Relaxed structures: Ti2N

The amount of Nb in Ti2N was varied, by putting it in place of one Ti atom in cells of 54, 30 and 12 atoms. In each cell the atoms and the lattice relaxed.

Ti2N (I41/amd), relaxed in LAK (VASP):
{"group": "I4_1/amd", "origin": 2, "cell": {"a": 4.171, "c": 8.956}, "sites": [["N", "4b", 0, 0.25, 0.375], ["Ti", "8e", 0, 0.25, 0.1433]]}

Ti2N (I41/amd), relaxed in optB88-vdW (CP2K):
{"group": "I4_1/amd", "origin": 2, "cell": {"a": 4.145, "c": 8.849}, "sites": [["N", "4b", 0, 0.25, 0.375], ["Ti", "8e", 0, 0.25, 0.143]]}

Nb substituting for Ti in Ti2N (I41/amd), 2.78% Nb, relaxed in r2SCAN (our DFT code):
{"group": "Imm2", "cell": {"a": 12.381, "b": 12.43, "c": 8.849}, "sites": [["N", "2a", 0, 0, 0.4963], ["N", "2b", 0, 0.5, 0.7496], ["N", "4c", 0.1663, 0, 0.2494], ["N", "4c", 0.1664, 0.5, 0.9999], ["N", "4d", 0, 0.1726, 0.7506], ["N", "4d", 0, 0.3334, 0.4997], ["N", "8e", 0.1667, 0.1674, 0.0002], ["N", "8e", 0.1668, 0.3334, 0.2502], ["Nb", "2a", 0, 0, 0.7363], ["Ti", "2a", 0, 0, 0.2678], ["Ti", "2b", 0, 0.5, 0.5175], ["Ti", "2b", 0, 0.5, 0.9809], ["Ti", "4c", 0.1634, 0, 0.0171], ["Ti", "4c", 0.1669, 0.5, 0.2315], ["Ti", "4c", 0.1669, 0, 0.4812], ["Ti", "4c", 0.1673, 0.5, 0.7682], ["Ti", "4d", 0, 0.1672, 0.5192], ["Ti", "4d", 0, 0.1704, 0.9825], ["Ti", "4d", 0, 0.3335, 0.2686], ["Ti", "4d", 0, 0.3354, 0.7303], ["Ti", "8e", 0.1663, 0.1667, 0.2311], ["Ti", "8e", 0.1667, 0.168, 0.7694], ["Ti", "8e", 0.1669, 0.3345, 0.4811], ["Ti", "8e", 0.168, 0.334, 0.0193]]}

Nb substituting for Ti in Ti2N (I41/amd), 2.78% Nb, relaxed in PBEsol (our DFT code):
{"group": "Imm2", "cell": {"a": 12.315, "b": 12.357, "c": 8.771}, "sites": [["N", "2a", 0, 0, 0.4963], ["N", "2b", 0, 0.5, 0.7496], ["N", "4c", 0.1664, 0, 0.2494], ["N", "4c", 0.1665, 0.5, 0.9999], ["N", "4d", 0, 0.1721, 0.7506], ["N", "4d", 0, 0.3335, 0.4997], ["N", "8e", 0.1667, 0.1673, 0.0002], ["N", "8e", 0.1667, 0.3334, 0.2502], ["Nb", "2a", 0, 0, 0.736], ["Ti", "2a", 0, 0, 0.2676], ["Ti", "2b", 0, 0.5, 0.5175], ["Ti", "2b", 0, 0.5, 0.9811], ["Ti", "4c", 0.1641, 0, 0.0172], ["Ti", "4c", 0.1669, 0, 0.4813], ["Ti", "4c", 0.167, 0.5, 0.2316], ["Ti", "4c", 0.1671, 0.5, 0.7682], ["Ti", "4d", 0, 0.1673, 0.5189], ["Ti", "4d", 0, 0.17, 0.9826], ["Ti", "4d", 0, 0.3335, 0.2684], ["Ti", "4d", 0, 0.3352, 0.7307], ["Ti", "8e", 0.1663, 0.1667, 0.2313], ["Ti", "8e", 0.1667, 0.1681, 0.7691], ["Ti", "8e", 0.1668, 0.3342, 0.4813], ["Ti", "8e", 0.1678, 0.3339, 0.0191]]}

Nb substituting for Ti in Ti2N (I41/amd), 2.78% Nb, relaxed in HSE06 (our DFT code):
{"group": "Imm2", "cell": {"a": 12.309, "b": 12.354, "c": 8.813}, "sites": [["N", "2a", 0, 0, 0.4963], ["N", "2b", 0, 0.5, 0.7492], ["N", "4c", 0.1662, 0, 0.2494], ["N", "4c", 0.1662, 0.5, 0.9999], ["N", "4d", 0, 0.1728, 0.7507], ["N", "4d", 0, 0.3331, 0.4998], ["N", "8e", 0.1666, 0.1676, 0], ["N", "8e", 0.1667, 0.3332, 0.2503], ["Nb", "2a", 0, 0, 0.7355], ["Ti", "2a", 0, 0, 0.2688], ["Ti", "2b", 0, 0.5, 0.5181], ["Ti", "2b", 0, 0.5, 0.9797], ["Ti", "4c", 0.1635, 0, 0.018], ["Ti", "4c", 0.1661, 0.5, 0.2308], ["Ti", "4c", 0.1672, 0, 0.4805], ["Ti", "4c", 0.1674, 0.5, 0.769], ["Ti", "4d", 0, 0.1669, 0.5205], ["Ti", "4d", 0, 0.1703, 0.9814], ["Ti", "4d", 0, 0.3328, 0.2698], ["Ti", "4d", 0, 0.3356, 0.7293], ["Ti", "8e", 0.1662, 0.1666, 0.23], ["Ti", "8e", 0.1668, 0.1681, 0.7702], ["Ti", "8e", 0.1669, 0.3342, 0.4803], ["Ti", "8e", 0.1677, 0.3341, 0.0203]]}

Nb substituting for Ti in Ti2N (I41/amd), 5% Nb, relaxed in r2SCAN (our DFT code):
30
Lattice="-2.0633 -6.2311 4.4244 6.1882 -2.0764 4.4244 -6.1882 2.0764 4.4244" pbc="T T T"
N -2.063 0.013 2.206
Ti 0 0 2.368
Ti -2.062 -4.128 4.268
Ti -2.069 0.004 4.258
N 0.002 -4.147 4.425
N -4.126 -0.008 4.424
N 0 0 4.391
Ti -4.126 -2.077 4.596
Ti 0.005 -2.076 4.599
Ti 4.152 -2.073 4.572
Ti -4.12 -4.152 6.469
Ti -0.001 -4.18 6.465
Ti 4.126 -4.127 6.465
Ti -4.132 -0.003 6.469
Nb 0 0 6.517
N 0 -6.244 6.631
N 0 -2.151 6.643
N -4.126 -2.077 6.639
Ti 2.061 -6.223 6.803
Ti -6.188 -2.065 6.807
Ti -2.063 -2.09 6.807
Ti 2.064 -2.084 6.803
Ti 0.005 -6.235 8.682
Ti -4.126 -2.077 8.68
Ti -0.002 -2.103 8.693
N 2.063 -6.223 8.848
N -2.066 -2.084 8.849
Ti -6.215 -4.159 8.996
Ti -2.069 -4.155 9.023
N -2.064 -4.08 11.068

Nb substituting for Ti in Ti2N (I41/amd), 5% Nb, relaxed in PBEsol (our DFT code):
30
Lattice="-2.0527 -6.1941 4.3845 6.1566 -2.0642 4.3845 -6.1566 2.0642 4.3845" pbc="T T T"
N -2.052 0.012 2.186
Ti 0 0 2.345
Ti -2.051 -4.104 4.231
Ti -2.058 0.003 4.22
N 0.002 -4.125 4.385
N -4.105 -0.007 4.385
N 0 0 4.352
Ti 4.124 -2.06 4.531
Ti -4.105 -2.065 4.552
Ti 0.005 -2.066 4.554
Ti -0.002 -4.153 6.409
Ti -4.102 -4.127 6.413
Ti 4.106 -4.105 6.409
Ti -4.107 -0.003 6.413
Nb 0 0 6.455
N 0 -6.206 6.571
N -4.105 -2.065 6.579
N 0.001 -2.131 6.583
Ti 2.05 -6.184 6.74
Ti -6.156 -2.052 6.743
Ti -2.053 -2.078 6.743
Ti 2.053 -2.075 6.74
Ti 0.005 -6.197 8.605
Ti -4.105 -2.065 8.604
Ti -0.001 -2.09 8.615
N 2.053 -6.187 8.769
N -2.055 -2.069 8.769
Ti -6.177 -4.134 8.916
Ti -2.058 -4.128 8.938
N -2.053 -4.063 10.968

Nb substituting for Ti in Ti2N (I41/amd), 5% Nb, relaxed in HSE06 (our DFT code):
30
Lattice="-2.0513 -6.1918 4.4069 6.1516 -2.0632 4.4069 -6.1516 2.0632 4.4069" pbc="T T T"
N -2.052 0.012 2.198
Ti 0 0 2.366
Ti -2.048 -4.106 4.244
Ti -2.059 0.007 4.233
N 0.002 -4.117 4.408
N -4.104 -0.011 4.405
N 0 0 4.373
Ti -4.101 -2.064 4.586
Ti 0.004 -2.06 4.59
Ti 4.125 -2.059 4.563
Ti -0.002 -4.156 6.431
Ti -4.092 -4.127 6.434
Ti 4.102 -4.099 6.431
Ti -4.111 -0.002 6.434
Nb 0 0 6.484
N 0.001 -6.204 6.605
N -4.101 -2.064 6.612
N 0 -2.141 6.618
Ti 2.051 -6.186 6.783
Ti -6.151 -2.053 6.789
Ti -2.052 -2.076 6.789
Ti 2.049 -2.069 6.783
Ti 0.007 -6.199 8.639
Ti -4.101 -2.064 8.638
Ti -0.003 -2.086 8.651
N 2.053 -6.181 8.812
N -2.054 -2.075 8.814
Ti -6.176 -4.133 8.97
Ti -2.055 -4.131 8.996
N -2.051 -4.051 11.025

Nb substituting for Ti in Ti2N (I41/amd), 12.5% Nb, relaxed in r2SCAN (our DFT code):
12
Lattice="2.057 2.0961 -4.4224 2.057 2.0961 4.4224 4.1157 -4.1941 0" pbc="T T T"
Ti 4.115 -0.001 -2.394
N 4.122 -2.033 -2.211
N 4.108 2.031 -2.211
Ti 2.057 2.096 -2.036
Ti 4.112 -2.007 -0.158
Ti 4.118 2.005 -0.158
N 2.057 2.096 -0.023
Ti 1.964 -0.005 0.154
Ti 6.266 0.003 0.154
Nb 2.057 2.096 2.099
Ti 4.115 -0.001 2.369
N 4.115 -0.001 4.415

Nb substituting for Ti in Ti2N (I41/amd), 12.5% Nb, relaxed in PBEsol (our DFT code):
12
Lattice="2.049 2.0811 -4.3835 2.049 2.0811 4.3835 4.0998 -4.164 0" pbc="T T T"
Ti 4.099 -0.001 -2.367
N 4.104 -2.025 -2.191
N 4.094 2.024 -2.191
Ti 2.049 2.081 -2.025
Ti 4.096 -2.009 -0.155
Ti 4.102 2.008 -0.155
N 2.049 2.081 -0.024
Ti 1.979 -0.005 0.153
Ti 6.219 0.003 0.153
Nb 2.049 2.081 2.074
Ti 4.099 -0.001 2.35
N 4.099 -0.001 4.379

Nb substituting for Ti in Ti2N (I41/amd), 12.5% Nb, relaxed in LDA (VASP):
12
Lattice="2.0347 2.0672 -4.3518 2.0347 2.0672 4.3518 4.071 -4.1361 0" pbc="T T T"
Ti 4.07 -0.001 -2.348
N 4.075 -2.012 -2.175
N 4.066 2.01 -2.175
Ti 2.035 2.067 -2.012
Ti 4.067 -1.993 -0.153
Ti 4.073 1.991 -0.153
N 2.035 2.067 -0.023
Ti 1.964 -0.006 0.15
Ti 6.176 0.005 0.15
Nb 2.035 2.067 2.061
Ti 4.07 -0.001 2.331
N 4.07 -0.001 4.347

Nb substituting for Ti in Ti2N (I41/amd), 12.5% Nb, relaxed in HSE06 (our DFT code):
12
Lattice="2.0434 2.0823 -4.4053 2.0434 2.0823 4.4053 4.0926 -4.1704 0" pbc="T T T"
Ti 4.09 -0.003 -2.393
N 4.097 -2.021 -2.202
N 4.082 2.015 -2.202
Ti 2.043 2.082 -2.023
Ti 4.086 -2.002 -0.165
Ti 4.093 1.996 -0.165
N 2.043 2.082 -0.026
Ti 1.961 -0.006 0.163
Ti 6.218 0.001 0.163
Nb 2.043 2.082 2.082
Ti 4.09 -0.003 2.369
N 4.09 -0.003 4.398

Nb substituting for Ti in Ti2N (I41/amd), 12.5% Nb, relaxed in optB88-vdW (CP2K):
12
Lattice="2.0654 2.1031 -4.425 2.0654 2.1031 4.425 4.1324 -4.2078 0" pbc="T T T"
Ti 4.132 -0.001 -2.391
N 4.137 -2.042 -2.212
N 4.126 2.04 -2.212
Ti 2.065 2.103 -2.043
Ti 4.13 -2.014 -0.152
Ti 4.134 2.012 -0.152
N 2.065 2.103 -0.023
Ti 1.974 -0.005 0.149
Ti 6.29 0.004 0.149
Nb 2.065 2.103 2.105
Ti 4.132 -0.001 2.365
N 4.132 -0.001 4.416
